LiUFe4P4 (Cmmm)

LiUFe4P4 was built from UFe2P2 (I4/mmm) by replacing 50% of the U by Li in an ordered pattern.

How was it computed?
Structure relaxed by PBEsol in the program VASP. Also run on that structure: the hybrid HSE06 (our DFT code).

Computing times, on virtual CPUs of a shared AMD EPYC server
Method | k-points | One run
PBEsol (VASP) | 6×7×7 | not given
r2SCAN (our DFT code) | 6×7×7 | 65 s on 1 CPU
TM (VASP) | 6×7×7 | not given
HSE06 (our DFT code) | 6×7×7 | 7.5 min on 8 CPUs
One run is the wall time to compute the 10-atom cell from scratch, at fixed geometry with those k-points, plus any analysis of its bands, orbitals and charges, which differs between methods.

The properties listed below are for a state with no moment on Fe. The formation energy's elemental references include orthorhombic P. Spin-orbit coupling is strong in a 5f shell, and a method leaves it out unless its name or settings say otherwise. Spin-orbit coupling splits 5f bands by about 1 eV, so the gaps, masses and densities of states of a method without it are rough. PBEsol: Without a Hubbard U, the 5f levels lie too near the Fermi level, and PBEsol's volumes for magnetic 5f compounds are typically 4 to 5% below the measured ones. HSE06 tends to make a metal's bands too wide and its moments too large, so a GGA is often nearer to measurement. The density of states is a broadened average over interpolated bands, and can be 20% or more from the value at the Fermi level itself.

Where are the atoms?
The crystal is orthorhombic (Cmmm). Its primitive cell in fractional coordinates:
a, b, c = 5.294, 5.31, 5.244 Å; α, β, γ = 59.59°, 90°, 90°
P 0.5 0.8717 0.2567
P 0 0.3764 0.2473
P 0 0.6236 0.7527
P 0.5 0.1283 0.7433
Fe 0.7519 0 0.5
Fe 0.2481 0.5 0.5
Fe 0.7519 0.5 0.5
Fe 0.2481 0 0.5
Li 0 0 0
U 0.5 0.5 0

What does the calculation predict?
Method | Formation energy (eV/atom) | Volume per atom (Å³) | Density of states within 0.4 eV of E_F (states/eV per atom)
PBEsol | −0.800 | 12.71 | 0.88
HSE06 | n/a | n/a | 0.41

It has no band gap in PBEsol, and the states at the Fermi level are mainly Fe d and U f. It has none in HSE06 either. r2SCAN in our DFT code disagrees on the formation energy, giving −0.568 eV/atom.

What is known of its stability?
At 0 K, PBEsol in our DFT code finds no imaginary vibration at the zone centre. Its PBEsol energy of mixing from UFe2P2 and LiFe2P2 in the I4/mmm structure is −8 meV/atom.